Relaxed structures: Zr3Ru2NiGa3

In Zr3Ru2NiGa3, every Ru atom was replaced by Cu or Rh. Each began in the structure of Zr3Ru2NiGa3, and the atoms and the lattice relaxed within its symmetry.

Zr3Ru2NiGa3 (P-62m), relaxed in r2SCAN (our DFT code):
{"group": "P-62m", "cell": {"a": 7.124, "c": 3.363}, "sites": [["Ga", "3g", 0, 0.255, 0.5], ["Ni", "1a", 0, 0, 0], ["Ru", "2d", "1/3", "2/3", 0.5], ["Zr", "3f", 0, 0.6001, 0]]}

Zr3Ru2NiGa3 (P-62m), relaxed in PBEsol (our DFT code):
{"group": "P-62m", "cell": {"a": 7.076, "c": 3.34}, "sites": [["Ga", "3g", 0, 0.256, 0.5], ["Ni", "1a", 0, 0, 0], ["Ru", "2d", "1/3", "2/3", 0.5], ["Zr", "3f", 0, 0.6003, 0]]}

Zr3Ru2NiGa3 (P-62m), relaxed in BEEF-vdW (VASP):
{"group": "P-62m", "cell": {"a": 7.199, "c": 3.378}, "sites": [["Ga", "3g", 0, 0.2575, 0.5], ["Ni", "1a", 0, 0, 0], ["Ru", "2d", "1/3", "2/3", 0.5], ["Zr", "3f", 0, 0.6012, 0]]}

Zr3Ru2NiGa3 (P-62m), relaxed in HISS (our DFT code):
{"group": "P-62m", "cell": {"a": 7.15, "c": 3.297}, "sites": [["Ga", "3g", 0, 0.255, 0.5], ["Ni", "1a", 0, 0, 0], ["Ru", "2d", "1/3", "2/3", 0.5], ["Zr", "3f", 0, 0.5983, 0]]}

Zr3Ru2NiGa3 (P-62m), relaxed in HSE06 (our DFT code):
{"group": "P-62m", "cell": {"a": 7.151, "c": 3.322}, "sites": [["Ga", "3g", 0, 0.2553, 0.5], ["Ni", "1a", 0, 0, 0], ["Ru", "2d", "1/3", "2/3", 0.5], ["Zr", "3f", 0, 0.598, 0]]}

Zr3Cu2NiGa3 (P-62m), relaxed in PBEsol (our DFT code):
{"group": "P-62m", "cell": {"a": 6.484, "c": 3.863}, "sites": [["Cu", "2d", "1/3", "2/3", 0.5], ["Ga", "3g", 0, 0.2483, 0.5], ["Ni", "1a", 0, 0, 0], ["Zr", "3f", 0, 0.5915, 0]]}

Zr3Cu2NiGa3 (P-62m), relaxed in BEEF-vdW (VASP):
{"group": "P-62m", "cell": {"a": 6.588, "c": 3.935}, "sites": [["Cu", "2d", "1/3", "2/3", 0.5], ["Ga", "3g", 0, 0.2481, 0.5], ["Ni", "1a", 0, 0, 0], ["Zr", "3f", 0, 0.5918, 0]]}

Zr3Cu2NiGa3 (P-62m), relaxed in HISS (our DFT code):
{"group": "P-62m", "cell": {"a": 6.471, "c": 3.951}, "sites": [["Cu", "2d", "1/3", "2/3", 0.5], ["Ga", "3g", 0, 0.2454, 0.5], ["Ni", "1a", 0, 0, 0], ["Zr", "3f", 0, 0.5933, 0]]}

Zr3Cu2NiGa3 (P-62m), relaxed in HSE06 (our DFT code):
{"group": "P-62m", "cell": {"a": 6.501, "c": 3.947}, "sites": [["Cu", "2d", "1/3", "2/3", 0.5], ["Ga", "3g", 0, 0.2465, 0.5], ["Ni", "1a", 0, 0, 0], ["Zr", "3f", 0, 0.5939, 0]]}

Zr3Rh2NiGa3 (P-62m), relaxed in BEEF-vdW (VASP):
{"group": "P-62m", "cell": {"a": 7.236, "c": 3.354}, "sites": [["Ga", "3g", 0, 0.2596, 0.5], ["Ni", "1a", 0, 0, 0], ["Rh", "2d", "1/3", "2/3", 0.5], ["Zr", "3f", 0, 0.6062, 0]]}

Zr3Rh2NiGa3 (P-62m), relaxed in HISS (our DFT code):
{"group": "P-62m", "cell": {"a": 7.208, "c": 3.244}, "sites": [["Ga", "3g", 0, 0.2585, 0.5], ["Ni", "1a", 0, 0, 0], ["Rh", "2d", "1/3", "2/3", 0.5], ["Zr", "3f", 0, 0.6042, 0]]}

Zr3Rh2NiGa3 (P-62m), relaxed in HSE06 (our DFT code):
{"group": "P-62m", "cell": {"a": 7.216, "c": 3.265}, "sites": [["Ga", "3g", 0, 0.2589, 0.5], ["Ni", "1a", 0, 0, 0], ["Rh", "2d", "1/3", "2/3", 0.5], ["Zr", "3f", 0, 0.6039, 0]]}
